Tetragonal MnPtBi from first principles

MnPtBi was modelled from MnPtSb (F-43m) by rearranging the Mn and Sb atoms into a pattern of space group P42/mmc, then replacing Sb by Bi.

Structure relaxed by r2SCAN in the program VASP. Also run on that structure: revTPSS (VASP). Relaxed separately: PBEsol (Quantum ESPRESSO) and the machine-learned potential MACE-MPA-0.

Computing times, on virtual CPUs of a shared Intel Xeon server
Method | k-points | One run
r2SCAN (VASP) | 9×9×6 | not given
r2SCAN (GPAW) | 9×9×6 | 3.3 min on 8 CPUs
PBEsol (Quantum ESPRESSO) | 9×9×6 | not given
revTPSS (VASP) | 9×9×6 | not given
MACE-MPA-0 | n/a | under 1 s on 1 CPU
One run is the wall time to compute the 6-atom cell from scratch, at fixed geometry with those k-points, plus any analysis of its bands, orbitals and charges, which differs between methods.

The formation energy's elemental references include antiferromagnetic fcc Mn. The density of states is a broadened average over interpolated bands, and can be 20% or more from the value at the Fermi level itself. The spins were started parallel, and another order may lie lower.

Tetragonal, P42/mmc (No. 131), with a = 4.449 Å, c = 6.752 Å
Mn 2e (0, 0, 1/4)
Bi 2f (1/2, 1/2, 1/4)
Pt 2c (0, 1/2, 0)

Formation energy (eV/atom): r2SCAN gives −0.257, PBEsol gives 0.068, MACE-MPA-0 gives −0.061
Spin moment per atom (μB): r2SCAN gives 1.55, PBEsol gives 1.47, revTPSS gives 1.51
Volume per atom (Å³): r2SCAN gives 22.27, PBEsol gives 21.57, MACE-MPA-0 gives 22.12
Bulk modulus (GPa): MACE-MPA-0 gives 86
Density of states at E_F (states/eV per atom): r2SCAN gives 0.41, PBEsol gives 0.49, revTPSS gives 0.48

It has no band gap in r2SCAN.

At 0 K, MACE-MPA-0 finds no imaginary vibration in a supercell of 48 atoms.